Relaxed structures: ZrCu3

Films of ZrCu3 with (0001) faces were cut to different thicknesses. Each has the bulk's composition, and bare surfaces. The in-plane lattice was held at the bulk's, and all atoms relaxed.

ZrCu3 (P63/mmc), relaxed in r2SCAN:
{"group": "P6_3/mmc", "cell": {"a": 5.648, "c": 4.189}, "sites": [["Cu", "6h", 0.1488, 0.2976, 0.75], ["Zr", "2c", "1/3", "2/3", 0.25]]}

ZrCu3 (P63/mmc), relaxed in PBEsol:
{"group": "P6_3/mmc", "cell": {"a": 5.599, "c": 4.179}, "sites": [["Cu", "6h", 0.1499, 0.2998, 0.75], ["Zr", "2c", "1/3", "2/3", 0.25]]}

ZrCu3 (P63/mmc), relaxed in r2SCAN+SOC:
{"group": "P6_3/mmc", "cell": {"a": 5.649, "c": 4.189}, "sites": [["Cu", "6h", 0.1488, 0.2975, 0.75], ["Zr", "2c", "1/3", "2/3", 0.25]]}

The (0001) surface of ZrCu3 (P63/mmc), 4.2 Å film, relaxed in r2SCAN:
8
Lattice="5.6481 0 0 -2.824 4.8914 0 0 0 15.0892" pbc="T T F"
Cu 0 1.494 6.516
Cu -1.53 4.144 6.516
Cu 1.53 4.144 6.516
Zr 2.824 1.63 6.603
Zr 0 3.261 8.486
Cu 1.294 0.747 8.573
Cu 4.354 0.747 8.573
Cu 2.824 3.398 8.573

The (0001) surface of ZrCu3 (P63/mmc), 4.2 Å film, relaxed in PBEsol:
8
Lattice="5.5987 0 0 -2.7993 4.8486 0 0 0 15.0892" pbc="T T F"
Cu 0 1.492 6.518
Cu -1.507 4.103 6.518
Cu 1.507 4.103 6.518
Zr 2.799 1.616 6.597
Zr 0 3.232 8.492
Cu 1.292 0.746 8.571
Cu 4.307 0.746 8.571
Cu 2.799 3.357 8.571

The (0001) surface of ZrCu3 (P63/mmc), 4.2 Å film, relaxed in r2SCAN+SOC:
8
Lattice="5.6485 0 0 -2.8242 4.8917 0 0 0 15.0892" pbc="T T F"
Cu 0 1.494 6.516
Cu -1.531 4.145 6.516
Cu 1.531 4.145 6.516
Zr 2.824 1.631 6.603
Zr 0 3.261 8.486
Cu 1.294 0.747 8.573
Cu 4.355 0.747 8.573
Cu 2.824 3.398 8.573

The (0001) surface of ZrCu3 (P63/mmc), 6.3 Å film, relaxed in r2SCAN:
12
Lattice="5.6481 0 0 -2.824 4.8914 0 0 0 17.1784" pbc="T T F"
Cu 0 1.456 6.528
Cu -1.563 4.163 6.528
Cu 1.563 4.163 6.528
Zr 2.824 1.63 6.576
Cu 1.283 0.741 8.589
Cu 4.365 0.741 8.589
Zr 0 3.261 8.589
Cu 2.824 3.41 8.589
Zr 2.824 1.63 10.602
Cu 0 1.456 10.65
Cu -1.563 4.163 10.65
Cu 1.563 4.163 10.65

The (0001) surface of ZrCu3 (P63/mmc), 6.3 Å film, relaxed in PBEsol:
12
Lattice="5.5987 0 0 -2.7993 4.8486 0 0 0 17.1784" pbc="T T F"
Cu 0 1.462 6.528
Cu -1.533 4.118 6.528
Cu 1.533 4.118 6.528
Zr 2.799 1.616 6.582
Cu 1.274 0.735 8.589
Cu 4.325 0.735 8.589
Zr 0 3.232 8.589
Cu 2.799 3.378 8.589
Zr 2.799 1.616 10.597
Cu 0 1.462 10.651
Cu -1.533 4.118 10.651
Cu 1.533 4.118 10.651

The (0001) surface of ZrCu3 (P63/mmc), 6.3 Å film, relaxed in r2SCAN+SOC:
12
Lattice="5.6485 0 0 -2.8242 4.8917 0 0 0 17.1784" pbc="T T F"
Cu 0 1.455 6.528
Cu -1.564 4.164 6.528
Cu 1.564 4.164 6.528
Zr 2.824 1.631 6.576
Cu 1.283 0.741 8.589
Cu 4.366 0.741 8.589
Zr 0 3.261 8.589
Cu 2.824 3.41 8.589
Zr 2.824 1.631 10.603
Cu 0 1.455 10.65
Cu -1.564 4.164 10.65
Cu 1.564 4.164 10.65

The (0001) surface of ZrCu3 (P63/mmc), 8.4 Å film, relaxed in r2SCAN:
16
Lattice="5.6481 0 0 -2.824 4.8914 0 0 0 19.2677" pbc="T T F"
Cu 0 1.453 6.517
Cu -1.566 4.165 6.517
Cu 1.566 4.165 6.517
Zr 2.824 1.63 6.592
Zr 0 3.261 8.545
Cu 1.273 0.735 8.596
Cu 4.375 0.735 8.596
Cu 2.824 3.421 8.596
Cu 0 1.47 10.671
Zr 2.824 1.63 10.723
Cu -1.551 4.156 10.671
Cu 1.551 4.156 10.671
Zr 0 3.261 12.675
Cu 1.258 0.726 12.751
Cu 4.39 0.726 12.751
Cu 2.824 3.439 12.751

The (0001) surface of ZrCu3 (P63/mmc), 8.4 Å film, relaxed in PBEsol:
16
Lattice="5.5987 0 0 -2.7993 4.8486 0 0 0 19.2677" pbc="T T F"
Cu 0 1.456 6.524
Cu -1.538 4.121 6.524
Cu 1.538 4.121 6.524
Zr 2.799 1.616 6.594
Cu 1.27 0.733 8.597
Cu 4.329 0.733 8.597
Zr 0 3.232 8.557
Cu 2.799 3.383 8.597
Cu 0 1.466 10.67
Zr 2.799 1.616 10.711
Cu -1.53 4.116 10.67
Cu 1.53 4.116 10.67
Cu 1.261 0.728 12.744
Cu 4.338 0.728 12.744
Zr 0 3.232 12.673
Cu 2.799 3.393 12.744

The (0001) surface of ZrCu3 (P63/mmc), 8.4 Å film, relaxed in r2SCAN+SOC:
16
Lattice="5.6485 0 0 -2.8242 4.8917 0 0 0 19.2677" pbc="T T F"
Cu 0 1.451 6.518
Cu -1.568 4.166 6.518
Cu 1.568 4.166 6.518
Zr 2.824 1.631 6.591
Zr 0 3.261 8.544
Cu 1.274 0.736 8.597
Cu 4.374 0.736 8.597
Cu 2.824 3.42 8.597
Cu 0 1.471 10.671
Zr 2.824 1.631 10.724
Cu -1.55 4.156 10.671
Cu 1.55 4.156 10.671
Cu 1.257 0.725 12.749
Cu 4.392 0.725 12.749
Zr 0 3.261 12.676
Cu 2.824 3.441 12.749

The (0001) surface of ZrCu3 (P63/mmc), 10.4 Å film, relaxed in r2SCAN:
20
Lattice="5.6481 0 0 -2.824 4.8914 0 0 0 21.3569" pbc="T T F"
Cu 0 1.462 6.525
Cu -1.558 4.16 6.525
Cu 1.558 4.16 6.525
Zr 2.824 1.63 6.578
Cu 1.273 0.735 8.589
Cu 4.375 0.735 8.589
Zr 0 3.261 8.581
Cu 2.824 3.421 8.589
Cu 0 1.443 10.678
Zr 2.824 1.63 10.678
Cu -1.574 4.17 10.678
Cu 1.574 4.17 10.678
Cu 1.273 0.735 12.768
Cu 4.375 0.735 12.768
Zr 0 3.261 12.775
Cu 2.824 3.421 12.768
Cu 0 1.462 14.832
Zr 2.824 1.63 14.779
Cu -1.558 4.16 14.832
Cu 1.558 4.16 14.832

The (0001) surface of ZrCu3 (P63/mmc), 10.4 Å film, relaxed in PBEsol:
20
Lattice="5.5987 0 0 -2.7993 4.8486 0 0 0 21.3569" pbc="T T F"
Cu 0 1.468 6.533
Cu -1.528 4.115 6.533
Cu 1.528 4.115 6.533
Zr 2.799 1.616 6.579
Cu 1.271 0.734 8.592
Cu 4.328 0.734 8.592
Zr 0 3.232 8.593
Cu 2.799 3.381 8.592
Cu 0 1.441 10.678
Zr 2.799 1.616 10.678
Cu -1.552 4.128 10.678
Cu 1.552 4.128 10.678
Cu 1.271 0.734 12.765
Cu 4.328 0.734 12.765
Zr 0 3.232 12.764
Cu 2.799 3.381 12.765
Cu 0 1.468 14.823
Zr 2.799 1.616 14.778
Cu -1.528 4.115 14.823
Cu 1.528 4.115 14.823

The (0001) surface of ZrCu3 (P63/mmc), 10.4 Å film, relaxed in r2SCAN+SOC:
20
Lattice="5.6485 0 0 -2.8242 4.8917 0 0 0 21.3569" pbc="T T F"
Cu 0 1.462 6.525
Cu -1.558 4.161 6.525
Cu 1.558 4.161 6.525
Zr 2.824 1.631 6.578
Cu 1.273 0.735 8.589
Cu 4.375 0.735 8.589
Zr 0 3.261 8.581
Cu 2.824 3.422 8.589
Cu 0 1.443 10.678
Zr 2.824 1.631 10.678
Cu -1.574 4.17 10.678
Cu 1.574 4.17 10.678
Cu 1.273 0.735 12.768
Cu 4.375 0.735 12.768
Zr 0 3.261 12.776
Cu 2.824 3.422 12.768
Cu 0 1.462 14.832
Zr 2.824 1.631 14.778
Cu -1.558 4.161 14.832
Cu 1.558 4.161 14.832
